Relaxed structures: Pd4Co2Si3

In Pd4Co2Si3, the spins of the Co atoms were started parallel, alternating in sign from one plane of Co to the next, or absent. Indices refer to the conventional cell of the ordered crystal (Amm2). On the hexagonal axes of the simpler crystal in which Co and Pd aren't told apart, (010) is of the type {10-10}. The atoms, the lattice and the sizes of the moments relaxed in each state.

Pd4Co2Si3 (Amm2), spins ferromagnetic, relaxed in PBEsol (VASP):
{"group": "Amm2", "cell": {"a": 3.582, "b": 10.324, "c": 6.243}, "sites": [["Co", "4d", 0, 0.126, 0.1291], ["Pd", "2a", 0, 0, 0.7405], ["Pd", "2b", 0.5, 0, 0.3964], ["Pd", "4e", 0.5, 0.2063, 0.8074], ["Si", "2b", 0.5, 0, 0.0148], ["Si", "4d", 0, 0.1723, 0.4876]]}

Pd4Co2Si3 (Amm2), spins alternating (010) planes, relaxed in PBEsol (VASP):
{"group": "Amm2", "cell": {"a": 3.593, "b": 10.291, "c": 6.239}, "sites": [["Co", "4d", 0, 0.126, 0.8707], ["Pd", "2a", 0, 0, 0.2591], ["Pd", "2b", 0.5, 0, 0.6027], ["Pd", "4e", 0.5, 0.2063, 0.1933], ["Si", "2b", 0.5, 0, 0.9844], ["Si", "4d", 0, 0.1725, 0.5129]]}

Pd4Co2Si3 (Amm2), no spin, relaxed in PBEsol (VASP):
{"group": "Amm2", "cell": {"a": 3.593, "b": 10.292, "c": 6.239}, "sites": [["Co", "4d", 0, 0.126, 0.1293], ["Pd", "2a", 0, 0, 0.7409], ["Pd", "2b", 0.5, 0, 0.3973], ["Pd", "4e", 0.5, 0.2063, 0.8067], ["Si", "2b", 0.5, 0, 0.0156], ["Si", "4d", 0, 0.1725, 0.4871]]}
